Computed properties of TaNb3S8 (R3m)

This crystal was modelled from WS2 (R3m) by replacing 25% of the W by Mo in an ordered pattern, then replacing W by Nb, then replacing Mo by Ta.

PBE+D3(BJ): plane-wave DFT (GPAW), gave the structure

Computing times, on virtual CPUs of a shared server
Method | k-points | One run
PBE+D3(BJ) (GPAW) | 5×5×5 | 2 min on 8 CPUs
TPSS (VASP) | 5×5×5 | not given
One run is the wall time to compute the 12-atom cell from scratch, at fixed geometry with those k-points, plus any analysis of its bands, orbitals and charges, which differs between methods.

The density of states is a broadened average over interpolated bands, and can be 20% or more from the value at the Fermi level itself. The orbitals' densities at the program's own Fermi level add up to more than the PBE+D3(BJ) density of states. Two such values in three are over 10% too low, and some by half. The formation energy's elemental references include the S8 molecule.

The crystal is trigonal (R3m). Its primitive cell in extended XYZ format, in Å:
12
Lattice="-3.3001 5.716 0 -3.3001 -5.716 0 0 3.8107 5.9037" pbc="T T T"
S -3.3 7.619 4.334
S -4.948 4.765 4.334
S -1.652 4.765 4.334
S -3.3 1.905 4.295
S -3.3 -1.905 1.58
S -1.654 0.955 1.543
S -4.946 0.955 1.543
S -3.3 3.806 1.543
Ta -3.3 -1.905 5.897
Nb -1.684 0.972 5.894
Nb -4.916 0.972 5.894
Nb -3.3 3.772 5.894

Formation energy (eV/atom): PBE+D3(BJ) gives −1.187
Volume per atom (Å³): PBE+D3(BJ) gives 18.56
Density of states within 0.4 eV of E_F (states/eV per atom): PBE+D3(BJ) gives 0.65

It has no band gap in PBE+D3(BJ), and the states at the Fermi level are mainly Nb d and S p. The tight-binding model GFN1-xTB disagrees on the volume per atom, giving 16.05 Å³.

At 0 K, local-orbital LDA in the program SIESTA finds no imaginary vibration at the zone centre.